Trigonal RbK3ZnP2 from first principles

RbK3ZnP2 was built from K4ZnP2 (R-3m) by replacing 25% of the K by Rb in an ordered pattern.

We optimised the atoms and lattice with plane-wave PBEsol in VASP, keeping the symmetry. We then ran rSCAN (GPAW) on the result. For comparison we relaxed it with the machine-learned potential PET-MAD-S 1.6.

Computing times, on virtual CPUs of a shared Intel Xeon server
Method | k-points | One run
PBEsol (VASP) | 6×6×6 | not given
rSCAN (GPAW) | 6×6×6 | 45 min on 2 CPUs
PET-MAD-S 1.6 | n/a | under 1 s on 1 CPU
One run is the wall time to compute the 7-atom cell from scratch, at fixed geometry with those k-points, plus any analysis of its bands, orbitals and charges, which differs between methods.

The formation energy's elemental references include orthorhombic P.

data_RbK3ZnP2
_symmetry_space_group_name_H-M 'R3m'
_symmetry_Int_Tables_number 160
_cell_length_a 5.619
_cell_length_b 5.619
_cell_length_c 26.39
_cell_angle_alpha 90
_cell_angle_beta 90
_cell_angle_gamma 120
loop_
_atom_site_label
_atom_site_fract_x
_atom_site_fract_y
_atom_site_fract_z
P1 0 0 0.9169
P2 0 0 0.0834
Rb1 0 0 0.7918
K1 0 0 0.2086
K2 0 0 0.6159
K3 0 0 0.3831
Zn1 0 0 0.0003

Property | PBEsol | PET-MAD-S 1.6 | rSCAN
Band gap (eV) | 0.90 | n/a | 1.24
Formation energy (eV/atom) | −0.369 | −0.528 | n/a
Volume per atom (Å³) | 34.36 | 35.18 | n/a
Bulk modulus (GPa) | 18 | 18 | n/a
Harmonic-mean electron mass (m_e) | 0.270 | n/a | n/a
Harmonic-mean hole mass (m_e) | 2.03 | n/a | n/a
Shear modulus (GPa) | 8 | 8 | n/a
Debye temperature from elasticity (K) | 193 | 190 | n/a

In PBEsol the gap is indirect; the valence edge is mainly P p; the conduction edge is mainly P s and K s.

At 0 K, PBEsol finds no imaginary vibration at the zone centre.